KLiSe2 (P63/mmc)

KLiSe2 was built from KLiS2 (P63/mmc; itself made from LiO by substitution) by replacing S by Se.

Structure relaxed by PBEsol in the program VASP. Also run on that structure: G0W0@PBEsol (VASP) and mBJ (VASP). Relaxed separately: the machine-learned potential MACE-MPA-0+D3(BJ).

Computing times, on virtual CPUs of a shared server
Method | k-points | One run
PBEsol (VASP) | 6×6×3 | not given
mBJ (VASP) | 6×6×3 | not given
HSE06@PBE (GPAW) | 3×3×2 | 79 s on 2 CPUs
G0W0@PBEsol (VASP) | 3×3×1 | not given
MACE-MPA-0+D3(BJ) | n/a | under 1 s on 1 CPU
One run is the wall time to compute the 8-atom cell from scratch, at fixed geometry with those k-points, plus any analysis of its bands, orbitals and charges, which differs between methods.

A machine-learned potential finds that this structure, once disturbed, distorts and gains at least 143 meV per atom. The G0W0@PBEsol gap is rough, as its k-mesh is coarse. In PBEsol, the valence edge lies off the points of symmetry and was only roughly located, which at times puts the hole mass 10% or more off.

Property | Method and value
Band gap (eV) | PBEsol gives 0.72, G0W0@PBEsol gives 1.77, mBJ gives 1.58
Formation energy (eV/atom) | PBEsol gives −0.780, MACE-MPA-0+D3(BJ) gives −0.812
Volume per atom (Å³) | PBEsol gives 25.56, MACE-MPA-0+D3(BJ) gives 25.22
Harmonic-mean electron mass (m_e) | PBEsol gives 0.516
Harmonic-mean hole mass (m_e) | PBEsol gives 0.81
Highest TO phonon at Γ (cm⁻¹) | PBEsol gives 243, MACE-MPA-0+D3(BJ) gives 226

In PBEsol the gap is indirect; the valence edge is mainly Se p; the conduction edge is mainly Se p and Se s.

At 0 K, PBEsol finds it unstable, with imaginary vibration at the zone centre (down to 31i cm⁻¹).

The crystal is hexagonal, P63/mmc (No. 194), with a = 4.880 Å, c = 9.915 Å. Its sites are Li 2a (0, 0, 0); Se 4f (2/3, 1/3, 0.125); K 2c (1/3, 2/3, 1/4).